Orthorhombic Sr3NbN3 from first principles

This crystal was modelled from Ca3NbN3 (Cmcm) by replacing Ca by Sr.

PBEsol: plane-wave DFT (VASP), gave the structure
HSE06: hybrid DFT (VASP), at the PBEsol geometry
PET-OMat-S: machine-learned potential, relaxed for itself

Computing times, on virtual CPUs of a shared Intel Xeon server
Method | k-points | One run
PBEsol (VASP) | 4×4×6 | 5.1 min on 1 CPU
r2SCAN (VASP) | 4×4×6 | 3.3 min on 4 CPUs
TASK (VASP) | 4×4×6 | 4.5 min on 2 CPUs
SCAN0 (VASP) | 2×2×3 | 8.7 min on 6 CPUs
HSE06 (VASP) | 3×3×4 | 19 min on 16 CPUs
PET-OMat-S | n/a | under 1 s on 1 CPU
One run is the wall time to compute the 14-atom cell from scratch, at fixed geometry with those k-points, plus any analysis of its bands, orbitals and charges, which differs between methods. Semilocal runs correct the energies, forces and stresses of HSE06 (VASP) for a coarse k-mesh, and a single run's time leaves them out.

The HSE06 k-mesh is coarse, which can put its gap about 0.1 eV off.

The crystal is orthorhombic (Cmcm). Its primitive cell in POSCAR format:
Sr3NbN3
1.0
4.5324 -5.5501 0
4.5324 5.5501 0
0 0 5.4631
N Sr Nb
6 6 2
Direct
0.1297 0.8703 0.75
0.8703 0.1297 0.25
0.5722 0.8155 0.75
0.4278 0.1845 0.25
0.8155 0.5722 0.25
0.1845 0.4278 0.75
0.8915 0.1085 0.75
0.1085 0.8915 0.25
0.825 0.5992 0.75
0.175 0.4008 0.25
0.5992 0.825 0.25
0.4008 0.175 0.75
0.3044 0.6956 0.75
0.6956 0.3044 0.25

Property | PBEsol | HSE06 | PET-OMat-S
Band gap (eV) | 0.70 | 1.57 | n/a
Formation energy (eV/atom) | −0.985 | n/a | −0.902
Volume per atom (Å³) | 19.63 | n/a | 20.40
Bulk modulus (GPa) | 73 | n/a | 68
Harmonic-mean electron mass (m_e) | 0.766 | 0.744 | n/a
Shear modulus (GPa) | 38 | n/a | 37

In PBEsol the gap is indirect; the valence edge is mainly Nb d; the conduction edge is mainly Sr d and Nb d. SCAN0 typically makes a semiconductor's gap 0.7 eV too wide. The hybrid SCAN0 in the program VASP disagrees on the band gap, giving 2.44 eV. Local-orbital vdW-DF-cx in the program SIESTA disagrees on the formation energy, giving −1.280 eV/atom.

At 0 K, PBEsol finds no imaginary vibration at the zone centre.